Relaxed structures: Hf5MnRh4

Films of Hf5MnRh4 with (110) faces were cut to different thicknesses. Each has the bulk's composition, and bare surfaces. The in-plane lattice was held at the bulk's, and all atoms relaxed.

The (110) surface of Hf5MnRh4 (P4/mmm), 4.5 Å film, spin-polarized, relaxed in PBEsol:
20
Lattice="16.2753 0 0 0 4.5032 0 0 0 15.2519" pbc="T T F"
Hf 0 2.252 6.451
Hf 3.226 2.252 6.451
Hf 6.446 2.252 6.457
Hf 9.829 2.252 6.457
Hf 13.05 2.252 6.451
Rh 1.612 0 6.701
Rh 4.821 0 6.704
Rh 11.454 0 6.704
Rh 14.663 0 6.701
Mn 8.138 0 6.924
Mn 8.138 2.252 8.328
Rh 4.821 2.252 8.548
Rh 11.454 2.252 8.548
Rh 1.612 2.252 8.551
Rh 14.663 2.252 8.551
Hf 0 0 8.801
Hf 3.226 0 8.801
Hf 6.446 0 8.795
Hf 9.829 0 8.795
Hf 13.05 0 8.801

The (110) surface of Hf5MnRh4 (P4/mmm), 4.5 Å film, spin-polarized, relaxed in r2SCAN (doubtful):
20
Lattice="16.3068 0 0 0 4.5458 0 0 0 15.2519" pbc="T T F"
Hf 0 2.273 6.434
Hf 3.184 2.273 6.438
Hf 13.122 2.273 6.438
Hf 6.368 2.273 6.464
Hf 9.938 2.273 6.464
Rh 1.593 0 6.687
Rh 4.777 0 6.688
Rh 11.53 0 6.688
Rh 14.714 0 6.687
Mn 8.153 0 6.838
Mn 8.153 2.273 8.414
Rh 1.593 2.273 8.565
Rh 4.777 2.273 8.564
Rh 11.53 2.273 8.564
Rh 14.714 2.273 8.565
Hf 0 0 8.818
Hf 3.184 0 8.813
Hf 6.368 0 8.788
Hf 9.938 0 8.788
Hf 13.122 0 8.813

The (110) surface of Hf5MnRh4 (P4/mmm), 6.8 Å film, spin-polarized, relaxed in PBEsol:
30
Lattice="16.2753 0 0 0 4.5032 0 0 0 17.5038" pbc="T T F"
Hf 0 2.252 6.397
Hf 3.259 2.252 6.417
Hf 13.016 2.252 6.417
Hf 6.561 2.252 6.506
Hf 9.714 2.252 6.506
Rh 1.628 0 6.663
Rh 4.879 0 6.676
Mn 8.138 0 6.655
Rh 11.396 0 6.676
Rh 14.647 0 6.663
Hf 0 0 8.752
Hf 3.26 0 8.752
Hf 6.552 0 8.752
Hf 9.723 0 8.752
Hf 13.016 0 8.752
Rh 1.626 2.252 8.752
Rh 4.84 2.252 8.752
Mn 8.138 2.252 8.752
Rh 11.435 2.252 8.752
Rh 14.649 2.252 8.752
Rh 1.628 0 10.841
Rh 4.879 0 10.828
Mn 8.138 0 10.849
Rh 11.396 0 10.828
Rh 14.647 0 10.841
Hf 6.561 2.252 10.998
Hf 9.714 2.252 10.998
Hf 0 2.252 11.107
Hf 3.259 2.252 11.087
Hf 13.016 2.252 11.087

The (110) surface of Hf5MnRh4 (P4/mmm), 6.8 Å film, spin-polarized, relaxed in r2SCAN (doubtful):
30
Lattice="16.3068 0 0 0 4.5458 0 0 0 17.5038" pbc="T T F"
Hf 0 2.273 6.347
Hf 3.189 2.273 6.351
Hf 13.118 2.273 6.351
Hf 6.376 2.273 6.457
Hf 9.931 2.273 6.457
Rh 1.589 0 6.624
Rh 4.785 0 6.638
Rh 11.522 0 6.638
Rh 14.718 0 6.624
Mn 8.153 0 6.747
Hf 0 0 8.752
Hf 3.174 0 8.752
Hf 6.378 0 8.752
Hf 9.929 0 8.752
Hf 13.132 0 8.752
Rh 1.565 2.273 8.752
Rh 4.692 2.273 8.752
Mn 8.153 2.273 8.752
Rh 11.615 2.273 8.752
Rh 14.742 2.273 8.752
Mn 8.153 0 10.757
Rh 1.589 0 10.88
Rh 4.785 0 10.866
Rh 11.522 0 10.866
Rh 14.718 0 10.88
Hf 6.376 2.273 11.046
Hf 9.931 2.273 11.046
Hf 0 2.273 11.157
Hf 3.189 2.273 11.153
Hf 13.118 2.273 11.153

The (110) surface of Hf5MnRh4 (P4/mmm), 9.0 Å film, spin-polarized, relaxed in PBEsol:
40
Lattice="16.2753 0 0 0 4.5032 0 0 0 19.7556" pbc="T T F"
Hf 0 2.252 6.391
Hf 3.281 2.252 6.395
Hf 12.995 2.252 6.395
Hf 6.583 2.252 6.511
Hf 9.693 2.252 6.511
Rh 1.628 0 6.674
Rh 4.869 0 6.682
Mn 8.138 0 6.741
Rh 11.406 0 6.682
Rh 14.647 0 6.674
Hf 0 0 8.728
Hf 3.287 0 8.728
Hf 12.989 0 8.728
Rh 1.641 2.252 8.718
Rh 4.865 2.252 8.728
Mn 8.138 2.252 8.694
Rh 11.411 2.252 8.728
Rh 14.634 2.252 8.718
Hf 6.585 0 8.772
Hf 9.691 0 8.772
Rh 1.641 0 11.038
Rh 4.865 0 11.028
Rh 11.411 0 11.028
Rh 14.634 0 11.038
Hf 0 2.252 11.027
Hf 3.287 2.252 11.028
Hf 6.585 2.252 10.983
Hf 9.691 2.252 10.983
Hf 12.989 2.252 11.028
Mn 8.138 0 11.061
Mn 8.138 2.252 13.015
Rh 1.628 2.252 13.082
Rh 4.869 2.252 13.074
Rh 11.406 2.252 13.074
Rh 14.647 2.252 13.082
Hf 6.583 0 13.245
Hf 9.693 0 13.245
Hf 0 0 13.364
Hf 3.281 0 13.361
Hf 12.995 0 13.361
